Relaxed structures: Zr2S3Se

In Zr2S3Se, every Zr atom was replaced by W or Re. Each began in the structure of Zr2S3Se, and the atoms and the lattice relaxed within its symmetry.

Zr2S3Se (P-6m2), relaxed in rev-vdW-DF2 (VASP):
{"group": "P-6m2", "cell": {"a": 3.588, "c": 24.728}, "sites": [["S", "2g", 0, 0, 0.3173], ["S", "2h", "1/3", "2/3", 0.0632], ["S", "2h", "1/3", "2/3", 0.4368], ["Se", "2g", 0, 0, 0.185], ["Zr", "1a", 0, 0, 0], ["Zr", "1b", 0, 0, 0.5], ["Zr", "2h", "1/3", "2/3", 0.2561]]}

W2S3Se (P-6m2), relaxed in rev-vdW-DF2 (VASP):
{"group": "P-6m2", "cell": {"a": 3.202, "c": 25.154}, "sites": [["S", "2g", 0, 0, 0.3171], ["S", "2h", "1/3", "2/3", 0.0623], ["S", "2h", "1/3", "2/3", 0.4378], ["Se", "2g", 0, 0, 0.1864], ["W", "1a", 0, 0, 0], ["W", "1b", 0, 0, 0.5], ["W", "2h", "1/3", "2/3", 0.2553]]}

Re2S3Se (P-6m2), unstable to distortion according to a learned potential, relaxed in rev-vdW-DF2 (VASP) (doubtful):
{"group": "P-6m2", "cell": {"a": 3.17, "c": 24.821}, "sites": [["Re", "1a", 0, 0, 0], ["Re", "1b", 0, 0, 0.5], ["Re", "2h", "1/3", "2/3", 0.2567], ["S", "2g", 0, 0, 0.3175], ["S", "2h", "1/3", "2/3", 0.063], ["S", "2h", "1/3", "2/3", 0.4371], ["Se", "2g", 0, 0, 0.1826]]}

W2S3Se (P-6m2), held on the lattice of Zr2S3Se, relaxed in rev-vdW-DF2 (VASP):
{"group": "P-6m2", "cell": {"a": 3.588, "c": 24.727}, "sites": [["S", "2g", 0, 0, 0.3129], ["S", "2h", "1/3", "2/3", 0.0588], ["S", "2h", "1/3", "2/3", 0.4412], ["Se", "2g", 0, 0, 0.1896], ["W", "1a", 0, 0, 0], ["W", "1b", 0, 0, 0.5], ["W", "2h", "1/3", "2/3", 0.255]]}
